Relaxed structures: GaAlN2

Biaxial strain was applied to GaAlN2 in the (100) plane. Positive strain is tensile. Indices refer to the conventional cell of the ordered crystal (Cm). On the hexagonal axes of the simpler crystal in which Al and Ga aren't told apart, (100) is of the type {10-12}. The atoms and the rest of the lattice relaxed, so that the only stress is the imposed one.

GaAlN2 (Cm), -2% biaxial strain in the (100) plane, relaxed in PBEsol (VASP):
{"group": "Cm", "cell": {"a": 11.697, "b": 3.084, "c": 7.308, "beta": 104.38}, "sites": [["Al", "2a", 0.054, 0, 0.6111], ["Al", "2a", 0.3897, 0, 0.2768], ["Al", "2a", 0.4452, 0, 0.8876], ["Ga", "2a", 0.11, 0, 0.2209], ["Ga", "2a", 0.2227, 0.5, 0.9412], ["Ga", "2a", 0.2789, 0.5, 0.5534], ["N", "2a", 0.0108, 0.5, 0.148], ["N", "2a", 0.0686, 0.5, 0.762], ["N", "2a", 0.1787, 0, 0.4891], ["N", "2a", 0.2409, 0, 0.1026], ["N", "2a", 0.3529, 0.5, 0.8197], ["N", "2a", 0.4076, 0.5, 0.4277]]}

GaAlN2 (Cm), -1% biaxial strain in the (100) plane, relaxed in PBEsol (VASP):
{"group": "Cm", "cell": {"a": 11.623, "b": 3.115, "c": 7.383, "beta": 104.67}, "sites": [["Al", "2a", 0.0541, 0, 0.6117], ["Al", "2a", 0.3898, 0, 0.2775], ["Al", "2a", 0.4453, 0, 0.888], ["Ga", "2a", 0.1099, 0, 0.2214], ["Ga", "2a", 0.2229, 0.5, 0.9423], ["Ga", "2a", 0.2789, 0.5, 0.5541], ["N", "2a", 0.0108, 0.5, 0.1478], ["N", "2a", 0.0683, 0.5, 0.7607], ["N", "2a", 0.1789, 0, 0.4889], ["N", "2a", 0.2405, 0, 0.1014], ["N", "2a", 0.3532, 0.5, 0.8198], ["N", "2a", 0.4072, 0.5, 0.4266]]}

GaAlN2 (Cm), +1% biaxial strain in the (100) plane, relaxed in PBEsol (VASP):
{"group": "Cm", "cell": {"a": 11.485, "b": 3.178, "c": 7.532, "beta": 105.32}, "sites": [["Al", "2a", 0.0544, 0, 0.6126], ["Al", "2a", 0.39, 0, 0.2786], ["Al", "2a", 0.4455, 0, 0.8887], ["Ga", "2a", 0.1098, 0, 0.2223], ["Ga", "2a", 0.2234, 0.5, 0.944], ["Ga", "2a", 0.279, 0.5, 0.5552], ["N", "2a", 0.0111, 0.5, 0.1478], ["N", "2a", 0.0675, 0.5, 0.7582], ["N", "2a", 0.1793, 0, 0.4887], ["N", "2a", 0.2397, 0, 0.099], ["N", "2a", 0.3539, 0.5, 0.8203], ["N", "2a", 0.4064, 0.5, 0.4245]]}

GaAlN2 (Cm), +2% biaxial strain in the (100) plane, relaxed in PBEsol (VASP):
{"group": "Cm", "cell": {"a": 11.422, "b": 3.21, "c": 7.606, "beta": 105.68}, "sites": [["Al", "2a", 0.0545, 0, 0.6129], ["Al", "2a", 0.3901, 0, 0.279], ["Al", "2a", 0.4456, 0, 0.889], ["Ga", "2a", 0.1098, 0, 0.2227], ["Ga", "2a", 0.2236, 0.5, 0.9448], ["Ga", "2a", 0.2791, 0.5, 0.5557], ["N", "2a", 0.0112, 0.5, 0.148], ["N", "2a", 0.0671, 0.5, 0.757], ["N", "2a", 0.1796, 0, 0.4888], ["N", "2a", 0.2392, 0, 0.0979], ["N", "2a", 0.3542, 0.5, 0.8207], ["N", "2a", 0.406, 0.5, 0.4235]]}

GaAlN2 (Cm), +2% biaxial strain in the (100) plane, other dimensions held, relaxed in PBEsol (VASP):
{"group": "Cm", "cell": {"a": 11.568, "b": 3.21, "c": 7.606, "beta": 105.26}, "sites": [["Al", "2a", 0.0544, 0, 0.6125], ["Al", "2a", 0.39, 0, 0.2785], ["Al", "2a", 0.4455, 0, 0.8888], ["Ga", "2a", 0.1098, 0, 0.2224], ["Ga", "2a", 0.2233, 0.5, 0.9442], ["Ga", "2a", 0.279, 0.5, 0.5554], ["N", "2a", 0.0111, 0.5, 0.1478], ["N", "2a", 0.0675, 0.5, 0.7581], ["N", "2a", 0.1794, 0, 0.4886], ["N", "2a", 0.2397, 0, 0.0989], ["N", "2a", 0.3539, 0.5, 0.8203], ["N", "2a", 0.4065, 0.5, 0.4244]]}
